Relaxed structures: NiCuSn6

In NiCuSn6, one Ni atom in 4 was replaced by Co or Pd. All runs used one cell of 32 atoms, in which the atoms and the lattice relaxed.

NiCuSn6 (R-3), relaxed in r2SCAN:
{"group": "R-3", "cell": {"a": 6.235, "c": 16.378}, "sites": [["Cu", "3b", 0, 0, 0.5], ["Ni", "3a", 0, 0, 0], ["Sn", "18f", 0.0132, 0.7103, 0.7491]]}

NiCuSn6 (R-3), relaxed in r2SCAN+SOC:
{"group": "R-3", "cell": {"a": 6.236, "c": 16.368}, "sites": [["Cu", "3b", 0, 0, 0.5], ["Ni", "3a", 0, 0, 0], ["Sn", "18f", 0.0133, 0.7106, 0.7491]]}

NiCuSn6 (R-3), relaxed in HSE06:
{"group": "R-3", "cell": {"a": 6.254, "c": 16.265}, "sites": [["Cu", "3b", 0, 0, 0.5], ["Ni", "3a", 0, 0, 0], ["Sn", "18f", 0.0159, 0.3032, 0.7487]]}

NiCuSn6 (R-3), relaxed in HSE12:
{"group": "R-3", "cell": {"a": 6.246, "c": 16.213}, "sites": [["Cu", "3b", 0, 0, 0.5], ["Ni", "3a", 0, 0, 0], ["Sn", "18f", 0.0169, 0.7138, 0.7487]]}

Co substituting for Ni in NiCuSn6 (R-3), 1 in 4, relaxed in r2SCAN:
{"group": "R-3", "cell": {"a": 12.42, "c": 16.525}, "sites": [["Co", "3a", 0, 0, 0], ["Cu", "3b", 0, 0, 0.5], ["Cu", "9d", 0, 0.5, 0.5], ["Ni", "9e", 0, 0.5, 0], ["Sn", "18f", 0.0049, 0.854, 0.2526], ["Sn", "18f", 0.0087, 0.3555, 0.249], ["Sn", "18f", 0.0168, 0.8261, 0.5846], ["Sn", "18f", 0.0207, 0.1779, 0.0831]]}

Co substituting for Ni in NiCuSn6 (R-3), 1 in 4, relaxed in PBEsol:
{"group": "R-3", "cell": {"a": 12.344, "c": 16.355}, "sites": [["Co", "3a", 0, 0, 0], ["Cu", "3b", 0, 0, 0.5], ["Cu", "9d", 0, 0.5, 0.5], ["Ni", "9e", 0, 0.5, 0], ["Sn", "18f", 0.0047, 0.8535, 0.2521], ["Sn", "18f", 0.0071, 0.3545, 0.2496], ["Sn", "18f", 0.0164, 0.827, 0.5843], ["Sn", "18f", 0.0197, 0.1781, 0.0829]]}

Co substituting for Ni in NiCuSn6 (R-3), 1 in 4, relaxed in HSE06:
{"group": "R-3", "cell": {"a": 12.47, "c": 16.362}, "sites": [["Co", "3a", 0, 0, 0], ["Cu", "3b", 0, 0, 0.5], ["Cu", "9d", 0, 0.5, 0.5], ["Ni", "9e", 0, 0.5, 0], ["Sn", "18f", 0.0073, 0.8561, 0.2525], ["Sn", "18f", 0.0094, 0.357, 0.2501], ["Sn", "18f", 0.0166, 0.8239, 0.5847], ["Sn", "18f", 0.0214, 0.177, 0.0826]]}

Co substituting for Ni in NiCuSn6 (R-3), 1 in 4, relaxed in HSE12:
{"group": "R-3", "cell": {"a": 12.463, "c": 16.29}, "sites": [["Co", "3a", 0, 0, 0], ["Cu", "3b", 0, 0, 0.5], ["Cu", "9d", 0, 0.5, 0.5], ["Ni", "9e", 0, 0.5, 0], ["Sn", "18f", 0.0081, 0.8569, 0.2525], ["Sn", "18f", 0.0098, 0.3576, 0.2503], ["Sn", "18f", 0.0167, 0.8231, 0.5847], ["Sn", "18f", 0.0221, 0.1771, 0.0826]]}

Pd substituting for Ni in NiCuSn6 (R-3), 1 in 4, relaxed in r2SCAN:
{"group": "R-3", "cell": {"a": 12.559, "c": 16.328}, "sites": [["Cu", "3b", 0, 0, 0.5], ["Cu", "9d", 0, 0.5, 0.5], ["Ni", "9e", 0, 0.5, 0], ["Pd", "3a", 0, 0, 0], ["Sn", "18f", 0.0059, 0.3533, 0.2517], ["Sn", "18f", 0.0084, 0.8561, 0.2491], ["Sn", "18f", 0.0136, 0.8293, 0.5856], ["Sn", "18f", 0.0269, 0.1938, 0.0847]]}

Pd substituting for Ni in NiCuSn6 (R-3), 1 in 4, relaxed in PBEsol:
{"group": "R-3", "cell": {"a": 12.475, "c": 16.187}, "sites": [["Cu", "3b", 0, 0, 0.5], ["Cu", "9d", 0, 0.5, 0.5], ["Ni", "9e", 0, 0.5, 0], ["Pd", "3a", 0, 0, 0], ["Sn", "18f", 0.0056, 0.3532, 0.2513], ["Sn", "18f", 0.0073, 0.8549, 0.2491], ["Sn", "18f", 0.0135, 0.8299, 0.5855], ["Sn", "18f", 0.0253, 0.1932, 0.0843]]}

Pd substituting for Ni in NiCuSn6 (R-3), 1 in 4, relaxed in r2SCAN+SOC:
{"group": "R-3", "cell": {"a": 12.554, "c": 16.333}, "sites": [["Cu", "3b", 0, 0, 0.5], ["Cu", "9d", 0, 0.5, 0.5], ["Ni", "9e", 0, 0.5, 0], ["Pd", "3a", 0, 0, 0], ["Sn", "18f", 0.0057, 0.3533, 0.2518], ["Sn", "18f", 0.0083, 0.8561, 0.2492], ["Sn", "18f", 0.0138, 0.8292, 0.5856], ["Sn", "18f", 0.027, 0.1937, 0.0848]]}

Pd substituting for Ni in NiCuSn6 (R-3), 1 in 4, relaxed in HSE06:
{"group": "R-3", "cell": {"a": 12.584, "c": 16.25}, "sites": [["Cu", "3b", 0, 0, 0.5], ["Cu", "9d", 0, 0.5, 0.5], ["Ni", "9e", 0, 0.5, 0], ["Pd", "3a", 0, 0, 0], ["Sn", "18f", 0.0078, 0.3546, 0.2515], ["Sn", "18f", 0.009, 0.8567, 0.2498], ["Sn", "18f", 0.0134, 0.8284, 0.5861], ["Sn", "18f", 0.0283, 0.1938, 0.0841]]}

Pd substituting for Ni in NiCuSn6 (R-3), 1 in 4, relaxed in HSE12:
{"group": "R-3", "cell": {"a": 12.568, "c": 16.203}, "sites": [["Cu", "3b", 0, 0, 0.5], ["Cu", "9d", 0, 0.5, 0.5], ["Ni", "9e", 0, 0.5, 0], ["Pd", "3a", 0, 0, 0], ["Sn", "18f", 0.0083, 0.3549, 0.2515], ["Sn", "18f", 0.0092, 0.857, 0.25], ["Sn", "18f", 0.0134, 0.8281, 0.5862], ["Sn", "18f", 0.0291, 0.194, 0.0841]]}
